Zr3P2O3 (Cmcm)

This crystal was derived from Zr3N2O3 (Cmcm) by replacing N by P.

Method
Our DFT code relaxed the cell in r2SCAN, with our DFT code's soft PAW datasets, plane waves to 500 eV, Gaussian smearing of 0.02 eV. That geometry also served for the hybrid HSE06 (our DFT code). A copy was also relaxed with PBEsol (our DFT code).

Computing times, on virtual CPUs of a shared AMD EPYC server
Method | k-points | One run
r2SCAN (our DFT code) | 7×7×2 | 78 s on 1 CPU
r2SCAN (GPAW) | 7×7×2 | not given
PBEsol (our DFT code) | 7×7×2 | 52 s on 1 CPU
r2SCAN+D3(BJ)-ATM (our DFT code) | 7×7×2 | 81 s on 2 CPUs
B3PW91 (VASP) | 4×4×1 | not given
HSE06 (our DFT code) | 5×5×2 | 97 s on 2 CPUs
One run is the wall time to compute the 16-atom cell from scratch, at fixed geometry with those k-points, plus any analysis of its bands, orbitals and charges, which differs between methods. Semilocal runs correct the energies, forces and stresses of HSE06 (our DFT code) for a coarse k-mesh, and a single run's time leaves them out.

The cell's proportions changed by 29% as it relaxed. A machine-learned potential finds that this structure, once disturbed, distorts and gains at least 89 meV per atom. The formation energy's elemental references include orthorhombic P. The HSE06 k-mesh is coarse, which can put its gap about 0.1 eV off.

Structure
The crystal is orthorhombic (Cmcm). Its primitive cell in POSCAR format:
Zr3P2O3
1.0
2.5545 -5.2472 0
2.5545 5.2472 0
0 0 10.5934
P O Zr
4 6 6
Direct
0.646 0.354 0.0663
0.354 0.646 0.9337
0.354 0.646 0.5663
0.646 0.354 0.4337
0.24 0.76 0.25
0.76 0.24 0.75
0.949 0.051 0.1157
0.051 0.949 0.8843
0.051 0.949 0.6157
0.949 0.051 0.3843
0.8099 0.1901 0.25
0.1901 0.8099 0.75
0.8564 0.1436 0.5716
0.1436 0.8564 0.4284
0.1436 0.8564 0.0716
0.8564 0.1436 0.9284

Properties
Property | r2SCAN | HSE06 | PBEsol
Band gap (eV) | 0.72 | 1.07 | 0.20
Formation energy (eV/atom) | −2.296 | n/a | −2.108
Volume per atom (Å³) | 17.75 | n/a | 17.12
Harmonic-mean electron mass (m_e) | 0.610 | 0.599 | n/a

In r2SCAN the gap is indirect; the valence edge is mainly P p; the conduction edge is mainly Zr d. The hybrid B3PW91 in the program VASP disagrees on the band gap, giving 1.41 eV.

Stability
At 0 K, PBEsol finds it unstable, with imaginary vibration at the zone centre (down to 250i cm⁻¹).